Relaxed structures: PtAgCu2

In PtAgCu2, every Ag atom was replaced by Al or Rh. Each began in the structure of PtAgCu2, and the atoms and the lattice relaxed within its symmetry.

PtAgCu2 (I-4m2), relaxed in PBE (SIESTA):
{"group": "I-4m2", "cell": {"a": 3.819, "c": 7.898}, "sites": [["Ag", "2d", 0, 0.5, 0.75], ["Cu", "2b", 0, 0, 0.5], ["Cu", "2c", 0, 0.5, 0.25], ["Pt", "2a", 0, 0, 0]]}

PtAlCu2 (I-4m2), relaxed in PBE (SIESTA):
{"group": "I-4m2", "cell": {"a": 3.808, "c": 7.387}, "sites": [["Al", "2d", 0, 0.5, 0.75], ["Cu", "2b", 0, 0, 0.5], ["Cu", "2c", 0, 0.5, 0.25], ["Pt", "2a", 0, 0, 0]]}

PtRhCu2 (I-4m2), spin-polarized, relaxed in PBE (SIESTA):
{"group": "I-4m2", "cell": {"a": 3.802, "c": 7.534}, "sites": [["Cu", "2b", 0, 0, 0.5], ["Cu", "2c", 0, 0.5, 0.25], ["Pt", "2a", 0, 0, 0], ["Rh", "2d", 0, 0.5, 0.75]]}

PtRhCu2 (I-4m2), held on the lattice of PtAgCu2, spin-polarized, relaxed in PBEsol (our DFT code):
{"group": "I-4m2", "cell": {"a": 3.758, "c": 7.749}, "sites": [["Cu", "2b", 0, 0, 0.5], ["Cu", "2c", 0, 0.5, 0.25], ["Pt", "2a", 0, 0, 0], ["Rh", "2d", 0, 0.5, 0.75]]}

PtRhCu2 (I-4m2), held on the lattice of PtAgCu2, spin-polarized, relaxed in PBE (SIESTA):
{"group": "I-4m2", "cell": {"a": 3.819, "c": 7.899}, "sites": [["Cu", "2b", 0, 0, 0.5], ["Cu", "2c", 0, 0.5, 0.25], ["Pt", "2a", 0, 0, 0], ["Rh", "2d", 0, 0.5, 0.75]]}
